Relaxed structures: YCoAl2

The outermost plane of Al on both faces of a (001) film of YCoAl2 was replaced by Si, Ga or Ge. The film has 16 atoms in its cell. They relaxed, at the in-plane lattice that an earlier step gave it.

A (001) film of YCoAl2, about 14 Å thick, relaxed in PBEsol:
16
Lattice="5.3161 -0.0002 0 -1.5037 3.7051 0 0 0 26.1746" pbc="T T F"
Al 0.745 2.46 6.618
Co 1.963 0.797 7.789
Y 3.283 3.49 7.852
Al 0.721 2.45 9.264
Al 3.107 1.261 9.979
Co 1.85 2.909 11.341
Y 0.541 0.22 11.364
Al 3.096 1.256 12.7
Al 0.717 2.449 13.475
Co 1.962 0.796 14.834
Y 3.271 3.485 14.811
Al 0.706 2.444 16.196
Al 3.092 1.255 16.911
Y 0.529 0.215 18.322
Co 1.85 2.908 18.386
Al 3.068 1.245 19.557

A (001) film of YCoAl2, about 14 Å thick, with Si for the outermost Al, relaxed in PBEsol:
16
Lattice="5.3161 -0.0002 0 -1.5037 3.7051 0 0 0 25.9398" pbc="T T F"
Si 0.708 2.445 6.751
Y 3.276 3.487 7.594
Co 1.929 0.783 7.7
Al 0.713 2.447 9.193
Al 3.118 1.265 9.839
Y 0.539 0.219 11.246
Co 1.85 2.909 11.241
Al 3.107 1.261 12.577
Al 0.705 2.444 13.363
Co 1.962 0.796 14.699
Y 3.274 3.486 14.694
Al 0.695 2.44 16.101
Al 3.099 1.258 16.746
Co 1.883 2.922 18.24
Y 0.536 0.218 18.345
Si 3.105 1.26 19.189

A (001) film of YCoAl2, about 14 Å thick, with Ga for the outermost Al, relaxed in PBEsol:
16
Lattice="5.3161 -0.0002 0 -1.5037 3.7051 0 0 0 25.9398" pbc="T T F"
Ga 0.712 2.447 6.547
Co 1.949 0.791 7.693
Y 3.269 3.484 7.695
Al 0.718 2.449 9.165
Al 3.112 1.263 9.856
Y 0.541 0.22 11.245
Co 1.85 2.909 11.231
Al 3.099 1.258 12.581
Al 0.714 2.447 13.359
Co 1.962 0.796 14.709
Y 3.271 3.485 14.695
Al 0.701 2.442 16.083
Al 3.094 1.256 16.775
Y 0.543 0.22 18.245
Co 1.863 2.914 18.246
Ga 3.1 1.258 19.393

A (001) film of YCoAl2, about 14 Å thick, with Ge for the outermost Al, relaxed in PBEsol:
16
Lattice="5.3161 -0.0002 0 -1.5037 3.7051 0 0 0 25.9398" pbc="T T F"
Ge 0.642 2.418 6.661
Y 3.245 3.475 7.598
Co 1.928 0.783 7.733
Al 0.706 2.444 9.185
Al 3.117 1.265 9.845
Y 0.538 0.218 11.241
Co 1.849 2.908 11.242
Al 3.108 1.261 12.578
Al 0.704 2.444 13.362
Co 1.963 0.797 14.698
Y 3.274 3.487 14.698
Al 0.695 2.44 16.095
Al 3.107 1.261 16.755
Co 1.884 2.922 18.207
Y 0.567 0.23 18.342
Ge 3.17 1.287 19.279
